Relaxed structures: GeTaCSn

Hydrostatic pressure was applied to GeTaCSn. The atoms and the lattice relaxed at each pressure.

GeTaCSn (P3m1), at 3 GPa, relaxed in PBEsol (VASP):
{"group": "P3m1", "cell": {"a": 3.242, "c": 15.743}, "sites": [["C", "1a", 0, 0, 0.2318], ["C", "1c", "2/3", "1/3", 0.0334], ["Ge", "1b", "1/3", "2/3", 0.8156], ["Ge", "1c", "2/3", "1/3", 0.4902], ["Sn", "1c", "2/3", "1/3", 0.1741], ["Sn", "1c", "2/3", "1/3", 0.6678], ["Ta", "1a", 0, 0, 0.3599], ["Ta", "1b", "1/3", "2/3", 0.9792]]}

GeTaCSn (P3m1), at 6 GPa, relaxed in PBEsol (VASP):
{"group": "P3m1", "cell": {"a": 3.213, "c": 15.622}, "sites": [["C", "1a", 0, 0, 0.2325], ["C", "1c", "2/3", "1/3", 0.0337], ["Ge", "1b", "1/3", "2/3", 0.8142], ["Ge", "1c", "2/3", "1/3", 0.4915], ["Sn", "1c", "2/3", "1/3", 0.1738], ["Sn", "1c", "2/3", "1/3", 0.6674], ["Ta", "1a", 0, 0, 0.3612], ["Ta", "1b", "1/3", "2/3", 0.9778]]}

GeTaCSn (P3m1), at 12 GPa, relaxed in PBEsol (VASP):
{"group": "P3m1", "cell": {"a": 3.161, "c": 15.441}, "sites": [["C", "1a", 0, 0, 0.2338], ["C", "1c", "2/3", "1/3", 0.0341], ["Ge", "1b", "1/3", "2/3", 0.8121], ["Ge", "1c", "2/3", "1/3", 0.4935], ["Sn", "1c", "2/3", "1/3", 0.1732], ["Sn", "1c", "2/3", "1/3", 0.6667], ["Ta", "1a", 0, 0, 0.3631], ["Ta", "1b", "1/3", "2/3", 0.9754]]}
